Relaxed structures: V2PdAgS4

Films of V2PdAgS4 with (11-20) faces were cut to different thicknesses. Each has the bulk's composition, and bare surfaces. The in-plane lattice was held at the bulk's, and all atoms relaxed.

V2PdAgS4 (P-3m1), relaxed in PBEsol:
{"group": "P-3m1", "cell": {"a": 3.104, "c": 15.11}, "sites": [["Ag", "1a", 0, 0, 0], ["Pd", "1b", 0, 0, 0.5], ["S", "2c", 0, 0, 0.1577], ["S", "2c", 0, 0, 0.3501], ["V", "2d", "1/3", "2/3", 0.2535]]}

The (11-20) surface of V2PdAgS4 (P-3m1), 4.7 Å film, relaxed in r2SCAN:
24
Lattice="15.1761 0 0 0 5.489 0 0 0 16.1041" pbc="T T F"
S 2.356 2.454 6.242
S 12.82 3.035 6.242
S 5.376 2.459 6.351
S 9.8 3.03 6.351
Ag 0 2.745 6.653
Pd 7.588 2.745 6.758
V 11.347 1.45 6.866
V 3.829 4.039 6.866
Ag 0 0 8.052
Pd 7.588 0 8.052
S 12.856 0.144 8.052
S 9.822 0.158 8.052
V 3.824 1.705 8.052
V 11.352 3.784 8.052
S 2.32 5.345 8.052
S 5.354 5.331 8.052
V 11.347 1.45 9.238
V 3.829 4.039 9.238
Pd 7.588 2.745 9.346
Ag 0 2.745 9.451
S 5.376 2.459 9.753
S 9.8 3.03 9.753
S 2.356 2.454 9.862
S 12.82 3.035 9.862

The (11-20) surface of V2PdAgS4 (P-3m1), 4.7 Å film, relaxed in PBEsol:
24
Lattice="15.1098 0 0 0 5.3763 0 0 0 16.1041" pbc="T T F"
S 2.359 2.469 6.289
S 12.751 2.908 6.289
S 5.338 2.476 6.397
S 9.772 2.9 6.397
Ag 0 2.688 6.672
Pd 7.555 2.688 6.765
V 11.3 1.287 6.865
V 3.81 4.089 6.865
Ag 0 0 8.052
Pd 7.555 0 8.052
S 9.753 0.097 8.052
S 12.831 0.077 8.052
V 3.806 1.673 8.052
V 11.304 3.704 8.052
S 2.279 5.3 8.052
S 5.357 5.279 8.052
V 11.3 1.287 9.24
V 3.81 4.089 9.24
Pd 7.555 2.688 9.339
Ag 0 2.688 9.432
S 5.338 2.476 9.707
S 9.772 2.9 9.707
S 2.359 2.469 9.815
S 12.751 2.908 9.815

The (11-20) surface of V2PdAgS4 (P-3m1), 6.2 Å film, relaxed in r2SCAN:
32
Lattice="15.1761 0 0 0 5.489 0 0 0 17.6562" pbc="T T F"
S 2.333 2.543 6.303
S 12.843 2.946 6.303
S 5.401 2.564 6.404
S 9.776 2.925 6.404
Ag 0 2.745 6.691
V 11.296 1.375 6.795
V 3.88 4.114 6.795
Pd 7.588 2.745 6.923
Pd 7.588 0 8.019
S 9.855 0.093 8.002
S 12.796 0.119 7.984
V 3.835 1.723 8.021
V 11.341 3.766 8.021
S 2.381 5.37 7.984
S 5.321 5.396 8.002
Ag 0 0 8.089
V 11.341 1.021 9.635
Ag 0 2.745 9.567
Pd 7.588 2.745 9.637
V 3.835 4.468 9.635
S 2.381 2.626 9.672
S 5.321 2.652 9.654
S 9.855 2.837 9.654
S 12.796 2.863 9.672
Pd 7.588 0 10.733
V 3.88 1.37 10.861
V 11.296 4.119 10.861
Ag 0 0 10.965
S 9.776 0.18 11.252
S 5.401 5.309 11.252
S 12.843 0.202 11.353
S 2.333 5.287 11.353

The (11-20) surface of V2PdAgS4 (P-3m1), 6.2 Å film, relaxed in PBEsol:
32
Lattice="15.1098 0 0 0 5.3763 0 0 0 17.6562" pbc="T T F"
S 2.345 2.553 6.358
S 12.765 2.824 6.358
S 5.354 2.578 6.464
S 9.756 2.799 6.464
Ag 0 2.688 6.715
V 11.258 1.186 6.779
V 3.851 4.19 6.779
Pd 7.555 2.688 6.909
S 9.797 0.052 8.04
S 12.761 0.072 8.02
V 3.819 1.716 8.049
V 11.291 3.66 8.049
S 2.349 5.304 8.02
S 5.313 5.324 8.04
Ag 0 0 8.11
Pd 7.555 0 8.058
Ag 0 2.688 9.546
V 11.291 0.972 9.607
S 2.349 2.616 9.636
S 5.313 2.636 9.616
Pd 7.555 2.688 9.599
S 9.797 2.74 9.616
S 12.761 2.76 9.636
V 3.819 4.405 9.607
Pd 7.555 0 10.747
Ag 0 0 10.941
V 3.851 1.502 10.877
V 11.258 3.874 10.877
S 9.756 0.111 11.192
S 5.354 5.266 11.192
S 12.765 0.135 11.298
S 2.345 5.241 11.298

The (11-20) surface of V2PdAgS4 (P-3m1), 7.8 Å film, spin-polarized, relaxed in r2SCAN (doubtful):
40
Lattice="15.1761 0 0 0 5.489 0 0 0 19.2082" pbc="T T F"
S 2.36 2.586 6.23
S 12.816 2.903 6.23
S 5.388 2.629 6.372
S 9.789 2.86 6.372
V 11.318 1.172 6.597
Ag 0 2.745 6.633
V 3.858 4.317 6.597
Pd 7.588 2.745 6.915
S 9.861 0.014 7.995
S 12.796 0.031 7.987
V 3.841 1.804 7.967
V 11.335 3.685 7.967
S 2.38 5.458 7.987
S 5.315 5.475 7.995
Ag 0 0 8.086
Pd 7.588 0 8.151
V 11.328 0.968 9.604
Ag 0 2.745 9.604
S 2.411 2.709 9.604
S 5.28 2.712 9.604
Pd 7.588 2.745 9.604
S 9.897 2.777 9.604
S 12.766 2.78 9.604
V 3.848 4.522 9.604
Ag 0 0 11.122
Pd 7.588 0 11.058
S 9.861 0.014 11.213
S 12.796 0.031 11.221
V 3.841 1.804 11.241
V 11.335 3.685 11.241
S 2.38 5.458 11.221
S 5.315 5.475 11.213
Pd 7.588 2.745 12.293
V 11.318 1.172 12.611
Ag 0 2.745 12.575
V 3.858 4.317 12.611
S 5.388 2.629 12.836
S 9.789 2.86 12.836
S 2.36 2.586 12.979
S 12.816 2.903 12.979

The (11-20) surface of V2PdAgS4 (P-3m1), 7.8 Å film, spin-polarized, relaxed in PBEsol:
40
Lattice="15.1098 0 0 0 5.3763 0 0 0 19.2082" pbc="T T F"
S 2.344 2.58 6.344
S 12.765 2.796 6.344
S 5.362 2.606 6.45
S 9.748 2.77 6.45
V 11.254 1.144 6.72
Ag 0 2.688 6.745
V 3.856 4.232 6.72
Pd 7.555 2.688 6.927
S 12.754 0.038 8.023
V 3.823 1.75 8.026
V 11.287 3.626 8.026
S 2.355 5.338 8.023
S 9.799 0.028 8.053
S 5.311 5.349 8.053
Ag 0 0 8.153
Pd 7.555 0 8.188
V 11.29 0.962 9.604
S 2.384 2.61 9.604
S 5.276 2.625 9.604
Ag 0 2.688 9.604
Pd 7.555 2.688 9.604
S 9.834 2.751 9.604
S 12.726 2.766 9.604
V 3.82 4.414 9.604
Pd 7.555 0 11.021
Ag 0 0 11.056
S 9.799 0.028 11.156
S 12.754 0.038 11.185
V 3.823 1.75 11.182
V 11.287 3.626 11.182
S 2.355 5.338 11.185
S 5.311 5.349 11.156
Pd 7.555 2.688 12.282
V 11.254 1.144 12.488
Ag 0 2.688 12.463
V 3.856 4.232 12.488
S 5.362 2.606 12.759
S 9.748 2.77 12.759
S 2.344 2.58 12.864
S 12.765 2.796 12.864
